Relaxed structures: NpSbTe

In NpSbTe, every Te atom was replaced by S or Se. Each began in the structure of NpSbTe, and the atoms and the lattice relaxed within its symmetry.

NpSbTe (P4/nmm), spin-polarized, relaxed in LDA (VASP):
{"group": "P4/nmm", "origin": 2, "cell": {"a": 4.222, "c": 8.664}, "sites": [["Np", "2c", 0.25, 0.25, 0.7234], ["Sb", "2a", 0.25, 0.75, 0], ["Te", "2c", 0.25, 0.25, 0.3622]]}

NpSbTe (P4/nmm), spin-polarized, relaxed in r2SCAN (our DFT code):
{"group": "P4/nmm", "origin": 2, "cell": {"a": 4.341, "c": 9.371}, "sites": [["Np", "2c", 0.25, 0.25, 0.7247], ["Sb", "2a", 0.25, 0.75, 0], ["Te", "2c", 0.25, 0.25, 0.3708]]}

NpSbTe (P4/nmm), spin-polarized, relaxed in HSE06 (our DFT code):
{"group": "P4/nmm", "origin": 2, "cell": {"a": 4.323, "c": 9.351}, "sites": [["Np", "2c", 0.25, 0.25, 0.7256], ["Sb", "2a", 0.25, 0.75, 0], ["Te", "2c", 0.25, 0.25, 0.3725]]}

NpSbS (P4/nmm), spin-polarized, relaxed in r2SCAN (our DFT code):
{"group": "P4/nmm", "origin": 2, "cell": {"a": 4.119, "c": 8.759}, "sites": [["Np", "2c", 0.25, 0.25, 0.6945], ["S", "2c", 0.25, 0.25, 0.3708], ["Sb", "2a", 0.25, 0.75, 0]]}

NpSbS (P4/nmm), spin-polarized, relaxed in HSE06 (our DFT code):
{"group": "P4/nmm", "origin": 2, "cell": {"a": 4.106, "c": 8.753}, "sites": [["Np", "2c", 0.25, 0.25, 0.696], ["S", "2c", 0.25, 0.25, 0.3708], ["Sb", "2a", 0.25, 0.75, 0]]}

NpSbSe (P4/nmm), spin-polarized, relaxed in LDA (VASP):
{"group": "P4/nmm", "origin": 2, "cell": {"a": 4.073, "c": 8.334}, "sites": [["Np", "2c", 0.25, 0.25, 0.7017], ["Sb", "2a", 0.25, 0.75, 0], ["Se", "2c", 0.25, 0.25, 0.3611]]}

NpSbSe (P4/nmm), spin-polarized, relaxed in r2SCAN (our DFT code):
{"group": "P4/nmm", "origin": 2, "cell": {"a": 4.2, "c": 8.981}, "sites": [["Np", "2c", 0.25, 0.25, 0.7052], ["Sb", "2a", 0.25, 0.75, 0], ["Se", "2c", 0.25, 0.25, 0.3698]]}

NpSbSe (P4/nmm), spin-polarized, relaxed in HSE06 (our DFT code):
{"group": "P4/nmm", "origin": 2, "cell": {"a": 4.184, "c": 8.985}, "sites": [["Np", "2c", 0.25, 0.25, 0.7064], ["Sb", "2a", 0.25, 0.75, 0], ["Se", "2c", 0.25, 0.25, 0.3701]]}
